Relaxed structures: CrB2

Biaxial strain was applied to CrB2 in the (11-20) plane. Positive strain is tensile. The atoms and the rest of the lattice relaxed, so that the only stress is the imposed one.

CrB2 (P6/mmm), spin-polarized, relaxed in SOGGA (VASP):
{"group": "P6/mmm", "cell": {"a": 2.969, "c": 2.87}, "sites": [["B", "2d", "1/3", "2/3", 0.5], ["Cr", "1a", 0, 0, 0]]}

CrB2 (P6/mmm), +0.75% biaxial strain in the (11-20) plane, spin-polarized, relaxed in r2SCAN (our DFT code):
{"group": "Cmmm", "cell": {"a": 2.973, "b": 5.202, "c": 3.079}, "sites": [["B", "4j", 0, 0.3336, 0.5], ["Cr", "2a", 0, 0, 0]]}

CrB2 (P6/mmm), +0.75% biaxial strain in the (11-20) plane, spin-polarized, relaxed in PBEsol (our DFT code):
{"group": "Cmmm", "cell": {"a": 2.944, "b": 5.163, "c": 2.94}, "sites": [["B", "4j", 0, 0.3338, 0.5], ["Cr", "2a", 0, 0, 0]]}

CrB2 (P6/mmm), +0.75% biaxial strain in the (11-20) plane, spin-polarized, relaxed in SOGGA (VASP):
{"group": "Cmmm", "cell": {"a": 2.955, "b": 5.182, "c": 2.891}, "sites": [["B", "4j", 0, 0.3338, 0.5], ["Cr", "2a", 0, 0, 0]]}

CrB2 (P6/mmm), +0.75% biaxial strain in the (11-20) plane, spin-polarized, relaxed in HSE06 (our DFT code):
{"group": "Cmmm", "cell": {"a": 2.978, "b": 5.207, "c": 3.115}, "sites": [["B", "4j", 0, 0.3336, 0.5], ["Cr", "2a", 0, 0, 0]]}

CrB2 (P6/mmm), +1.5% biaxial strain in the (11-20) plane, spin-polarized, relaxed in r2SCAN (our DFT code):
{"group": "Cmmm", "cell": {"a": 2.965, "b": 5.241, "c": 3.102}, "sites": [["B", "4j", 0, 0.3339, 0.5], ["Cr", "2a", 0, 0, 0]]}

CrB2 (P6/mmm), +1.5% biaxial strain in the (11-20) plane, spin-polarized, relaxed in PBEsol (our DFT code):
{"group": "Cmmm", "cell": {"a": 2.931, "b": 5.201, "c": 2.962}, "sites": [["B", "4j", 0, 0.3343, 0.5], ["Cr", "2a", 0, 0, 0]]}

CrB2 (P6/mmm), +1.5% biaxial strain in the (11-20) plane, spin-polarized, relaxed in SOGGA (VASP):
{"group": "Cmmm", "cell": {"a": 2.941, "b": 5.22, "c": 2.913}, "sites": [["B", "4j", 0, 0.3343, 0.5], ["Cr", "2a", 0, 0, 0]]}

CrB2 (P6/mmm), +1.5% biaxial strain in the (11-20) plane, spin-polarized, relaxed in HSE06 (our DFT code):
{"group": "Cmmm", "cell": {"a": 2.972, "b": 5.246, "c": 3.138}, "sites": [["B", "4j", 0, 0.3338, 0.5], ["Cr", "2a", 0, 0, 0]]}

CrB2 (P6/mmm), +2.25% biaxial strain in the (11-20) plane, spin-polarized, relaxed in r2SCAN (our DFT code):
{"group": "Cmmm", "cell": {"a": 2.957, "b": 5.28, "c": 3.125}, "sites": [["B", "4j", 0, 0.3341, 0.5], ["Cr", "2a", 0, 0, 0]]}

CrB2 (P6/mmm), +2.25% biaxial strain in the (11-20) plane, spin-polarized, relaxed in PBEsol (our DFT code):
{"group": "Cmmm", "cell": {"a": 2.919, "b": 5.24, "c": 2.983}, "sites": [["B", "4j", 0, 0.3347, 0.5], ["Cr", "2a", 0, 0, 0]]}

CrB2 (P6/mmm), +2.25% biaxial strain in the (11-20) plane, spin-polarized, relaxed in SOGGA (VASP):
{"group": "Cmmm", "cell": {"a": 2.927, "b": 5.259, "c": 2.934}, "sites": [["B", "4j", 0, 0.3347, 0.5], ["Cr", "2a", 0, 0, 0]]}

CrB2 (P6/mmm), +2.25% biaxial strain in the (11-20) plane, spin-polarized, relaxed in HSE06 (our DFT code):
{"group": "Cmmm", "cell": {"a": 2.965, "b": 5.284, "c": 3.161}, "sites": [["B", "4j", 0, 0.3341, 0.5], ["Cr", "2a", 0, 0, 0]]}

CrB2 (P6/mmm), +2.25% biaxial strain in the (11-20) plane, other dimensions held, spin-polarized, relaxed in r2SCAN (our DFT code):
{"group": "Cmmm", "cell": {"a": 2.981, "b": 5.28, "c": 3.125}, "sites": [["B", "4j", 0, 0.3339, 0.5], ["Cr", "2a", 0, 0, 0]]}

CrB2 (P6/mmm), +2.25% biaxial strain in the (11-20) plane, other dimensions held, spin-polarized, relaxed in PBEsol (our DFT code):
{"group": "Cmmm", "cell": {"a": 2.959, "b": 5.24, "c": 2.983}, "sites": [["B", "4j", 0, 0.3341, 0.5], ["Cr", "2a", 0, 0, 0]]}

CrB2 (P6/mmm), +2.25% biaxial strain in the (11-20) plane, other dimensions held, spin-polarized, relaxed in SOGGA (VASP):
{"group": "Cmmm", "cell": {"a": 2.969, "b": 5.259, "c": 2.934}, "sites": [["B", "4j", 0, 0.3341, 0.5], ["Cr", "2a", 0, 0, 0]]}

CrB2 (P6/mmm), +2.25% biaxial strain in the (11-20) plane, other dimensions held, spin-polarized, relaxed in HSE06 (our DFT code):
{"group": "Cmmm", "cell": {"a": 2.984, "b": 5.284, "c": 3.161}, "sites": [["B", "4j", 0, 0.3339, 0.5], ["Cr", "2a", 0, 0, 0]]}
